Crystal record: WTi2S6 (P-31m)

This crystal was built from WTi2O6 (P-31m) by replacing O by S.

Method
We optimised the atoms and lattice with plane-wave r2SCAN in VASP, keeping the symmetry. We then ran PBEsol+SOC (VASP) and LDA (GPAW) on the result. For comparison we relaxed it with PBEsol (VASP).

Computing times, on virtual CPUs of a shared Intel Xeon server
Method | k-points | One run
r2SCAN (VASP) | 6×6×6 | not given
PBEsol (VASP) | 6×6×6 | not given
PBEsol+SOC (VASP) | 6×6×6 | not given
LDA (GPAW) | 6×6×6 | 2.3 min on 6 CPUs
SCAN (VASP) | 6×6×6 | not given
HSE06 (VASP) | 3×3×3 | not given
One run is the wall time to compute the 9-atom cell from scratch, at fixed geometry with those k-points, plus any analysis of its bands, orbitals and charges, which differs between methods.

r2SCAN tends to overstate a metal's moments. The formation energy's elemental references include the S8 molecule. Optical values are for the mean permittivity over polarisations, from direct transitions, broadened by 0.1 eV or more, and lack excitons, local fields and phonons. They have a k-mesh of their own (8×8×8), which can leave them a few per cent off. Free electrons have Gaussian fillings of 0.2 eV here, and an assumed damping of 0.1 eV. In tests on known metals, the reflectance of orange or red light was typically 5 points off, but up to 30 in coloured ones such as copper and gold. Where d or f shells are partly filled, semilocal DFT can put their empty levels several eV too low, or make an insulator a metal, and the spectrum is then far off. In tests on known crystals, the index and extinction at 193 nm were typically 0.1 off, and at times 0.6. The density of states is a broadened average over interpolated bands, and can be 20% or more from the value at the Fermi level itself. The spins were started parallel, and another order may lie lower.

Properties
Property | Method and value
Formation energy (eV/atom) | r2SCAN gives −1.081, PBEsol gives −0.965
Spin moment per atom (μB) | r2SCAN gives 0.22, PBEsol gives 0.14, PBEsol+SOC gives 0.15, LDA gives 0.00
Volume per atom (Å³) | r2SCAN gives 18.66, PBEsol gives 18.00
Reflectance at 589 nm (%) | r2SCAN gives 46.0, PBEsol gives 50.3
Refractive index at 589 nm | r2SCAN gives 3.14, PBEsol gives 3.03
Extinction coefficient at 193 nm | r2SCAN gives 1.64, PBEsol gives 1.67
Density of states at E_F (states/eV per atom) | r2SCAN gives 0.21, PBEsol gives 0.63, PBEsol+SOC gives 0.59, LDA gives 0.89

It has no band gap in r2SCAN, and the states at the Fermi level are mainly Ti d and W d.

Structure
The crystal is trigonal (P-31m). Its primitive cell in POSCAR format:
WTi2S6
1.0
6.0112 0 0
-3.0056 5.2059 0
0 0 5.3666
S Ti W
6 2 1
Direct
0.332 0 0.2523
0.668 0 0.7477
0 0.332 0.2523
0 0.668 0.7477
0.668 0.668 0.2523
0.332 0.332 0.7477
0.3333 0.6667 0
0.6667 0.3333 0
0 0 0.5